Relaxed structures: In2AlAs2Sb

Films of In2AlAs2Sb with (010) faces were cut to different thicknesses. Each has the bulk's composition, and bare surfaces. Indices refer to the conventional cell of the ordered crystal (Cm). The in-plane lattice was held at the bulk's, and all atoms relaxed.

In2AlAs2Sb (Cm), relaxed in HSE06:
{"group": "Cm", "cell": {"a": 14.312, "b": 4.312, "c": 6.101, "beta": 114.89}, "sites": [["Al", "2a", 0.0085, 0.5, 0.7691], ["As", "2a", 0.0023, 0, 0.9778], ["As", "2a", 0.1581, 0.5, 0.6704], ["In", "2a", 0.1559, 0, 0.4159], ["In", "2a", 0.3349, 0.5, 0.0622], ["Sb", "2a", 0.3402, 0, 0.3545]]}

The (010) surface of In2AlAs2Sb (Cm), 4.3 Å film, relaxed in HSE06:
12
Lattice="12.9819 -0.0003 0 -0.0359 6.1012 0 0 0 15.1514" pbc="T T F"
Sb 2.017 3.362 6.033
As 6.512 3.142 6.303
As 10.882 3.347 6.345
In 4.379 4.364 7.204
Al 12.875 4.395 7.265
In 8.635 4.269 7.362
In 2.162 1.218 7.789
Al 6.402 1.344 7.886
In 10.888 1.314 7.948
As 0.039 0.091 8.848
As 4.409 0.296 8.806
Sb 8.526 0.312 9.118

The (010) surface of In2AlAs2Sb (Cm), 4.3 Å film, relaxed in PBEsol:
12
Lattice="12.9398 0 0 -0.0356 6.0757 0 0 0 15.1514" pbc="T T F"
Sb 2.01 3.353 6.038
As 6.489 3.141 6.278
As 10.85 3.337 6.332
In 4.366 4.34 7.222
Al 12.833 4.373 7.292
In 8.608 4.24 7.37
In 2.156 1.202 7.781
Al 6.381 1.335 7.859
In 10.853 1.302 7.929
As 4.398 0.299 8.82
As 0.037 0.103 8.874
Sb 8.498 0.315 9.113

The (010) surface of In2AlAs2Sb (Cm), 4.3 Å film, relaxed in r2SCAN:
12
Lattice="12.9886 -0.0013 0 -0.0364 6.1032 0 0 0 15.1514" pbc="T T F"
Sb 2.018 3.367 6.022
As 6.518 3.141 6.317
As 10.886 3.35 6.35
In 4.379 4.363 7.206
Al 12.881 4.394 7.258
In 8.641 4.268 7.375
In 2.165 1.217 7.776
Al 6.405 1.343 7.893
In 10.892 1.31 7.945
As 0.042 0.09 8.834
As 4.41 0.299 8.802
Sb 8.531 0.315 9.129

The (010) surface of In2AlAs2Sb (Cm), 6.5 Å film, relaxed in HSE06:
18
Lattice="12.9819 -0.0003 0 -0.0359 6.1012 0 0 0 17.3028" pbc="T T F"
Sb 2.012 3.081 6.113
As 10.945 3.097 6.261
As 6.45 2.899 6.384
In 8.658 4.229 6.857
In 4.365 4.414 6.881
Al 12.859 4.396 6.971
As 12.973 0.085 8.651
As 4.419 0.294 8.651
Sb 8.574 0.299 8.651
In 2.144 1.717 8.651
In 10.944 1.849 8.651
Al 6.38 1.857 8.651
Al 12.859 4.396 10.332
In 8.658 4.229 10.446
In 4.365 4.414 10.422
As 6.45 2.899 10.919
As 10.945 3.097 11.042
Sb 2.012 3.081 11.19

The (010) surface of In2AlAs2Sb (Cm), 6.5 Å film, relaxed in PBEsol:
18
Lattice="12.9398 0 0 -0.0356 6.0757 0 0 0 17.3028" pbc="T T F"
Sb 2.004 3.054 6.113
As 10.909 3.076 6.251
As 6.431 2.875 6.374
In 8.631 4.203 6.882
In 4.35 4.382 6.901
Al 12.817 4.374 6.99
As 12.931 0.107 8.651
As 4.405 0.298 8.651
Sb 8.548 0.316 8.651
In 2.143 1.728 8.651
Al 6.353 1.873 8.651
In 10.913 1.874 8.651
Al 12.817 4.374 10.313
In 8.631 4.203 10.42
In 4.35 4.382 10.402
As 6.431 2.875 10.929
As 10.909 3.076 11.051
Sb 2.004 3.054 11.189

The (010) surface of In2AlAs2Sb (Cm), 6.5 Å film, relaxed in r2SCAN:
18
Lattice="12.9886 -0.0013 0 -0.0364 6.1032 0 0 0 17.3028" pbc="T T F"
Sb 2.012 3.082 6.107
As 10.953 3.098 6.261
As 6.452 2.898 6.385
In 8.663 4.224 6.858
In 4.367 4.416 6.88
Al 12.865 4.399 6.964
As 12.981 0.078 8.651
As 4.422 0.297 8.651
Sb 8.576 0.3 8.651
In 2.145 1.721 8.651
In 10.952 1.848 8.651
Al 6.379 1.858 8.651
Al 12.865 4.399 10.339
In 8.663 4.224 10.445
In 4.367 4.416 10.423
As 6.452 2.898 10.918
As 10.953 3.098 11.042
Sb 2.012 3.082 11.196

The (010) surface of In2AlAs2Sb (Cm), 8.6 Å film, relaxed in HSE06:
24
Lattice="12.9819 -0.0003 0 -0.0359 6.1012 0 0 0 19.4542" pbc="T T F"
Sb 1.999 3.126 6.053
As 10.947 3.098 6.27
As 6.46 2.881 6.358
In 8.657 4.166 6.976
In 4.371 4.329 6.993
Al 12.856 4.331 7.11
In 2.139 1.571 8.432
Al 6.387 1.749 8.537
In 10.934 1.74 8.55
As 4.431 0.229 8.683
Sb 8.566 0.218 8.719
As 12.965 0.016 8.774
As 6.456 3.067 10.68
Sb 2.057 3.268 10.735
As 10.904 3.279 10.771
In 4.425 4.791 10.904
Al 12.86 4.799 10.917
In 8.612 4.622 11.023
Al 6.383 1.281 12.344
In 2.184 1.116 12.478
In 10.88 1.278 12.461
As 12.933 5.932 13.096
As 4.474 0.048 13.185
Sb 8.508 0.075 13.401

The (010) surface of In2AlAs2Sb (Cm), 8.6 Å film, relaxed in PBEsol:
24
Lattice="12.9398 0 0 -0.0356 6.0757 0 0 0 19.4542" pbc="T T F"
Sb 1.99 3.101 6.062
As 6.439 2.869 6.341
As 10.913 3.075 6.265
In 8.632 4.138 7.003
In 4.353 4.296 7.023
Al 12.814 4.299 7.144
In 2.134 1.57 8.442
Al 6.363 1.76 8.526
In 10.902 1.744 8.553
As 4.418 0.235 8.691
Sb 8.537 0.228 8.724
As 12.924 0.026 8.79
As 6.436 3.064 10.664
Sb 2.049 3.266 10.73
As 10.871 3.273 10.764
In 4.414 4.782 10.901
Al 12.815 4.797 10.928
In 8.586 4.608 11.012
Al 6.362 1.261 12.31
In 10.841 1.258 12.431
In 2.18 1.1 12.451
As 12.891 5.907 13.113
As 4.461 0.037 13.189
Sb 8.478 0.063 13.392

The (010) surface of In2AlAs2Sb (Cm), 8.6 Å film, relaxed in r2SCAN:
24
Lattice="12.9886 -0.0013 0 -0.0364 6.1032 0 0 0 19.4542" pbc="T T F"
Sb 2 3.125 6.048
As 10.954 3.097 6.268
As 6.461 2.878 6.366
In 8.662 4.161 6.974
In 4.372 4.331 6.992
Al 12.861 4.336 7.096
In 2.14 1.574 8.434
Al 6.387 1.751 8.544
In 10.942 1.741 8.551
As 4.435 0.231 8.682
Sb 8.569 0.219 8.713
As 12.972 0.011 8.765
As 6.46 3.063 10.689
Sb 2.057 3.271 10.741
As 10.911 3.282 10.772
In 4.429 4.793 10.903
Al 12.863 4.802 10.911
In 8.616 4.625 11.02
Al 6.385 1.285 12.358
In 2.186 1.111 12.48
In 10.885 1.279 12.462
As 12.937 5.929 13.088
As 4.478 0.046 13.186
Sb 8.512 0.073 13.407

The (010) surface of In2AlAs2Sb (Cm), 10.8 Å film, relaxed in HSE06:
30
Lattice="12.9819 -0.0003 0 -0.0359 6.1012 0 0 0 21.6056" pbc="T T F"
Sb 2.006 3.082 6.058
As 10.951 3.05 6.276
As 6.45 2.828 6.439
In 8.66 4.129 6.936
In 4.364 4.306 6.979
Al 12.862 4.297 7.076
In 2.133 1.568 8.469
As 4.417 0.218 8.65
Sb 8.569 0.225 8.614
In 10.954 1.717 8.583
Al 6.372 1.739 8.651
As 12.939 6.095 8.721
As 6.434 3.031 10.803
Sb 2.047 3.176 10.803
As 10.932 3.21 10.803
In 8.634 4.551 10.803
Al 12.871 4.746 10.803
In 4.384 4.766 10.803
As 12.939 6.095 12.884
As 4.417 0.218 12.956
Sb 8.569 0.225 12.992
Al 6.372 1.739 12.955
In 10.954 1.717 13.022
In 2.133 1.568 13.137
Al 12.862 4.297 14.529
In 4.364 4.306 14.626
In 8.66 4.129 14.669
As 6.45 2.828 15.167
As 10.951 3.05 15.33
Sb 2.006 3.082 15.548

The (010) surface of In2AlAs2Sb (Cm), 10.8 Å film, relaxed in PBEsol:
30
Lattice="12.9398 0 0 -0.0356 6.0757 0 0 0 21.6056" pbc="T T F"
Sb 2.002 3.054 6.059
As 10.916 3.025 6.273
As 6.428 2.807 6.442
In 8.634 4.097 6.98
In 4.345 4.272 7.011
Al 12.824 4.264 7.099
In 2.129 1.57 8.471
Sb 8.539 0.239 8.623
In 10.923 1.722 8.59
As 12.935 0.004 8.722
As 4.403 0.223 8.654
Al 6.345 1.747 8.661
As 6.408 3.027 10.803
Sb 2.035 3.161 10.803
As 10.901 3.202 10.803
In 8.608 4.532 10.803
Al 12.829 4.744 10.803
In 4.363 4.751 10.803
As 12.935 0.004 12.883
Al 6.345 1.747 12.945
As 4.403 0.223 12.951
Sb 8.539 0.239 12.983
In 10.923 1.722 13.015
In 2.129 1.57 13.134
Al 12.824 4.264 14.507
In 8.634 4.097 14.626
In 4.345 4.272 14.595
As 6.428 2.807 15.164
As 10.916 3.025 15.333
Sb 2.002 3.054 15.547

The (010) surface of In2AlAs2Sb (Cm), 10.8 Å film, relaxed in r2SCAN:
30
Lattice="12.9886 -0.0013 0 -0.0364 6.1032 0 0 0 21.6056" pbc="T T F"
Sb 2.006 3.082 6.048
As 10.959 3.051 6.276
As 6.452 2.827 6.442
In 8.666 4.125 6.934
In 4.362 4.308 6.978
Al 12.867 4.301 7.062
In 2.133 1.569 8.466
As 4.421 0.223 8.649
Sb 8.572 0.228 8.611
In 10.962 1.716 8.585
Al 6.371 1.738 8.653
As 12.946 6.088 8.717
As 6.436 3.025 10.803
Sb 2.046 3.18 10.803
As 10.943 3.215 10.803
In 8.638 4.549 10.803
In 4.388 4.768 10.803
Al 12.877 4.751 10.803
As 12.946 6.088 12.889
As 4.421 0.223 12.957
Sb 8.572 0.228 12.995
Al 6.371 1.738 12.952
In 10.962 1.716 13.02
In 2.133 1.569 13.139
Al 12.867 4.301 14.543
In 4.362 4.308 14.628
In 8.666 4.125 14.672
As 6.452 2.827 15.163
As 10.959 3.051 15.33
Sb 2.006 3.082 15.558
